Relaxed structures: AuInSb

In AuInSb, one Sb atom in 8 was replaced by Si or Bi. All runs used one cell of 24 atoms, in which the atoms and the lattice relaxed.

AuInSb (F-43m), relaxed in optPBE-vdW (VASP):
{"group": "F-43m", "cell": {"a": 6.829}, "sites": [["Au", "4a", 0, 0, 0], ["In", "4d", 0.25, 0.25, 0.75], ["Sb", "4c", 0.25, 0.25, 0.25]]}

AuInSb (F-43m), relaxed in r2SCAN+D3(BJ) (our DFT code):
{"group": "F-43m", "cell": {"a": 6.677}, "sites": [["Au", "4a", 0, 0, 0], ["In", "4d", 0.25, 0.25, 0.75], ["Sb", "4c", 0.25, 0.25, 0.25]]}

AuInSb (F-43m), relaxed in rev-vdW-DF2 (CP2K):
{"group": "F-43m", "cell": {"a": 6.791}, "sites": [["Au", "4a", 0, 0, 0], ["In", "4d", 0.25, 0.25, 0.75], ["Sb", "4c", 0.25, 0.25, 0.25]]}

Si substituting for Sb in AuInSb (F-43m), 1 in 8, relaxed in r2SCAN (our DFT code):
{"group": "F-43m", "cell": {"a": 13.363}, "sites": [["Au", "16e", 0.1084, 0.1084, 0.1084], ["Au", "16e", 0.127, 0.127, 0.627], ["In", "4c", 0.25, 0.25, 0.25], ["In", "4d", 0.25, 0.25, 0.75], ["In", "24f", 0, 0, 0.2521], ["Sb", "4b", 0, 0, 0.5], ["Sb", "24g", 0.0044, 0.25, 0.25], ["Si", "4a", 0, 0, 0]]}

Si substituting for Sb in AuInSb (F-43m), 1 in 8, relaxed in PBEsol (our DFT code):
{"group": "F-43m", "cell": {"a": 13.252}, "sites": [["Au", "16e", 0.1105, 0.1105, 0.1105], ["Au", "16e", 0.1266, 0.1266, 0.6266], ["In", "4c", 0.25, 0.25, 0.25], ["In", "4d", 0.25, 0.25, 0.75], ["In", "24f", 0, 0, 0.2516], ["Sb", "4b", 0, 0, 0.5], ["Sb", "24g", 0.0042, 0.25, 0.25], ["Si", "4a", 0, 0, 0]]}

Si substituting for Sb in AuInSb (F-43m), 1 in 8, relaxed in optPBE-vdW (VASP):
{"group": "F-43m", "cell": {"a": 13.588}, "sites": [["Au", "16e", 0.1076, 0.1076, 0.1076], ["Au", "16e", 0.1276, 0.1276, 0.6276], ["In", "4c", 0.25, 0.25, 0.25], ["In", "4d", 0.25, 0.25, 0.75], ["In", "24f", 0, 0, 0.2532], ["Sb", "4b", 0, 0, 0.5], ["Sb", "24g", 0.0051, 0.25, 0.25], ["Si", "4a", 0, 0, 0]]}

Si substituting for Sb in AuInSb (F-43m), 1 in 8, relaxed in r2SCAN+D3(BJ) (our DFT code):
{"group": "F-43m", "cell": {"a": 13.281}, "sites": [["Au", "16e", 0.1089, 0.1089, 0.1089], ["Au", "16e", 0.127, 0.127, 0.627], ["In", "4c", 0.25, 0.25, 0.25], ["In", "4d", 0.25, 0.25, 0.75], ["In", "24f", 0, 0, 0.2521], ["Sb", "4b", 0, 0, 0.5], ["Sb", "24g", 0.0045, 0.25, 0.25], ["Si", "4a", 0, 0, 0]]}

Si substituting for Sb in AuInSb (F-43m), 1 in 8, relaxed in HSE06 (our DFT code):
{"group": "F-43m", "cell": {"a": 13.356}, "sites": [["Au", "16e", 0.1107, 0.1107, 0.1107], ["Au", "16e", 0.1265, 0.1265, 0.6265], ["In", "4c", 0.25, 0.25, 0.25], ["In", "4d", 0.25, 0.25, 0.75], ["In", "24f", 0, 0, 0.2511], ["Sb", "4b", 0, 0, 0.5], ["Sb", "24g", 0.0033, 0.25, 0.25], ["Si", "4a", 0, 0, 0]]}

Si substituting for Sb in AuInSb (F-43m), 1 in 8, relaxed in rev-vdW-DF2 (CP2K):
{"group": "F-43m", "cell": {"a": 13.504}, "sites": [["Au", "16e", 0.1078, 0.1078, 0.1078], ["Au", "16e", 0.1273, 0.1273, 0.6273], ["In", "4c", 0.25, 0.25, 0.25], ["In", "4d", 0.25, 0.25, 0.75], ["In", "24f", 0, 0, 0.2525], ["Sb", "4b", 0, 0, 0.5], ["Sb", "24g", 0.0049, 0.25, 0.25], ["Si", "4a", 0, 0, 0]]}

Bi substituting for Sb in AuInSb (F-43m), 1 in 8, relaxed in r2SCAN (our DFT code):
{"group": "F-43m", "cell": {"a": 13.466}, "sites": [["Au", "16e", 0.1247, 0.1247, 0.6247], ["Au", "16e", 0.1278, 0.1278, 0.1278], ["Bi", "4a", 0, 0, 0], ["In", "4c", 0.25, 0.25, 0.25], ["In", "4d", 0.25, 0.25, 0.75], ["In", "24f", 0, 0, 0.2499], ["Sb", "4b", 0, 0, 0.5], ["Sb", "24g", 0.0001, 0.25, 0.75]]}

Bi substituting for Sb in AuInSb (F-43m), 1 in 8, relaxed in PBEsol (our DFT code):
{"group": "F-43m", "cell": {"a": 13.357}, "sites": [["Au", "16e", 0.1248, 0.1248, 0.6248], ["Au", "16e", 0.1275, 0.1275, 0.1275], ["Bi", "4a", 0, 0, 0], ["In", "4c", 0.25, 0.25, 0.25], ["In", "4d", 0.25, 0.25, 0.75], ["In", "24f", 0, 0, 0.25], ["Sb", "4b", 0, 0, 0.5], ["Sb", "24g", 0.0002, 0.25, 0.75]]}

Bi substituting for Sb in AuInSb (F-43m), 1 in 8, relaxed in optPBE-vdW (VASP):
{"group": "F-43m", "cell": {"a": 13.687}, "sites": [["Au", "16e", 0.1245, 0.1245, 0.6245], ["Au", "16e", 0.128, 0.128, 0.128], ["Bi", "4a", 0, 0, 0], ["In", "4c", 0.25, 0.25, 0.25], ["In", "4d", 0.25, 0.25, 0.75], ["In", "24f", 0, 0, 0.2495], ["Sb", "4b", 0, 0, 0.5], ["Sb", "24g", 0.0005, 0.25, 0.75]]}

Bi substituting for Sb in AuInSb (F-43m), 1 in 8, relaxed in r2SCAN+D3(BJ) (our DFT code):
{"group": "F-43m", "cell": {"a": 13.383}, "sites": [["Au", "16e", 0.1248, 0.1248, 0.6248], ["Au", "16e", 0.1276, 0.1276, 0.1276], ["Bi", "4a", 0, 0, 0], ["In", "4c", 0.25, 0.25, 0.25], ["In", "4d", 0.25, 0.25, 0.75], ["In", "24f", 0, 0, 0.25], ["Sb", "4b", 0, 0, 0.5], ["Sb", "24g", 0.0001, 0.25, 0.75]]}

Bi substituting for Sb in AuInSb (F-43m), 1 in 8, relaxed in HSE06 (our DFT code):
{"group": "F-43m", "cell": {"a": 13.464}, "sites": [["Au", "16e", 0.1247, 0.1247, 0.6247], ["Au", "16e", 0.1276, 0.1276, 0.1276], ["Bi", "4a", 0, 0, 0], ["In", "4c", 0.25, 0.25, 0.25], ["In", "4d", 0.25, 0.25, 0.75], ["In", "24f", 0, 0, 0.2499], ["Sb", "4b", 0, 0, 0.5], ["Sb", "24g", 0, 0.25, 0.75]]}

Bi substituting for Sb in AuInSb (F-43m), 1 in 8, relaxed in rev-vdW-DF2 (CP2K):
{"group": "F-43m", "cell": {"a": 13.613}, "sites": [["Au", "16e", 0.1247, 0.1247, 0.6247], ["Au", "16e", 0.1276, 0.1276, 0.1276], ["Bi", "4a", 0, 0, 0], ["In", "4c", 0.25, 0.25, 0.25], ["In", "4d", 0.25, 0.25, 0.75], ["In", "24f", 0, 0, 0.2501], ["Sb", "4b", 0, 0, 0.5], ["Sb", "24g", 0.0003, 0.25, 0.75]]}
